Relaxed structures: WMo3

Biaxial strain was applied to WMo3 in the (010) plane. Positive strain is tensile. Indices refer to the conventional cell of the ordered crystal (C2/m). On the cubic axes of the simpler crystal in which Mo and W aren't told apart, (010) is of the type {110}. The atoms and the rest of the lattice relaxed, so that the only stress is the imposed one.

WMo3 (C2/m), -0.5% biaxial strain in the (010) plane, relaxed in r2SCAN (VASP):
{"group": "C2/m", "cell": {"a": 9.44, "b": 4.482, "c": 6.289, "beta": 109.51}, "sites": [["Mo", "4i", 0.125, 0, 0.4373], ["Mo", "4i", 0.125, 0, 0.9377], ["Mo", "4i", 0.1252, 0.5, 0.1876], ["W", "4i", 0.1248, 0.5, 0.6877]]}

WMo3 (C2/m), -0.5% biaxial strain in the (010) plane, relaxed in PBEsol (VASP):
{"group": "C2/m", "cell": {"a": 9.371, "b": 4.455, "c": 6.244, "beta": 109.5}, "sites": [["Mo", "4i", 0.125, 0, 0.9377], ["Mo", "4i", 0.125, 0, 0.4373], ["Mo", "4i", 0.1252, 0.5, 0.1875], ["W", "4i", 0.1249, 0.5, 0.6878]]}

WMo3 (C2/m), -1% biaxial strain in the (010) plane, relaxed in r2SCAN (VASP):
{"group": "C2/m", "cell": {"a": 9.392, "b": 4.502, "c": 6.257, "beta": 109.51}, "sites": [["Mo", "4i", 0.125, 0, 0.9377], ["Mo", "4i", 0.125, 0, 0.4373], ["Mo", "4i", 0.1253, 0.5, 0.1876], ["W", "4i", 0.1248, 0.5, 0.6877]]}

WMo3 (C2/m), -1% biaxial strain in the (010) plane, relaxed in PBEsol (VASP):
{"group": "C2/m", "cell": {"a": 9.324, "b": 4.475, "c": 6.213, "beta": 109.5}, "sites": [["Mo", "4i", 0.1249, 0, 0.9376], ["Mo", "4i", 0.125, 0, 0.4373], ["Mo", "4i", 0.1253, 0.5, 0.1875], ["W", "4i", 0.1249, 0.5, 0.6878]]}

WMo3 (C2/m), -1.5% biaxial strain in the (010) plane, relaxed in r2SCAN (VASP):
{"group": "C2/m", "cell": {"a": 9.345, "b": 4.522, "c": 6.226, "beta": 109.51}, "sites": [["Mo", "4i", 0.1249, 0, 0.9376], ["Mo", "4i", 0.1249, 0, 0.4373], ["Mo", "4i", 0.1253, 0.5, 0.1876], ["W", "4i", 0.1249, 0.5, 0.6878]]}

WMo3 (C2/m), -1.5% biaxial strain in the (010) plane, relaxed in PBEsol (VASP):
{"group": "C2/m", "cell": {"a": 9.277, "b": 4.495, "c": 6.181, "beta": 109.5}, "sites": [["Mo", "4i", 0.1249, 0, 0.9376], ["Mo", "4i", 0.1249, 0, 0.4373], ["Mo", "4i", 0.1253, 0.5, 0.1875], ["W", "4i", 0.125, 0.5, 0.6879]]}

WMo3 (C2/m), -1.5% biaxial strain in the (010) plane, other dimensions held, relaxed in r2SCAN (VASP):
{"group": "C2/m", "cell": {"a": 9.345, "b": 4.463, "c": 6.226, "beta": 109.51}, "sites": [["Mo", "4i", 0.1249, 0, 0.9377], ["Mo", "4i", 0.1249, 0, 0.4372], ["Mo", "4i", 0.1253, 0.5, 0.1876], ["W", "4i", 0.1249, 0.5, 0.6878]]}

WMo3 (C2/m), -1.5% biaxial strain in the (010) plane, other dimensions held, relaxed in PBEsol (VASP):
{"group": "C2/m", "cell": {"a": 9.277, "b": 4.435, "c": 6.181, "beta": 109.5}, "sites": [["Mo", "4i", 0.1249, 0, 0.9377], ["Mo", "4i", 0.1249, 0, 0.4372], ["Mo", "4i", 0.1253, 0.5, 0.1875], ["W", "4i", 0.125, 0.5, 0.6879]]}
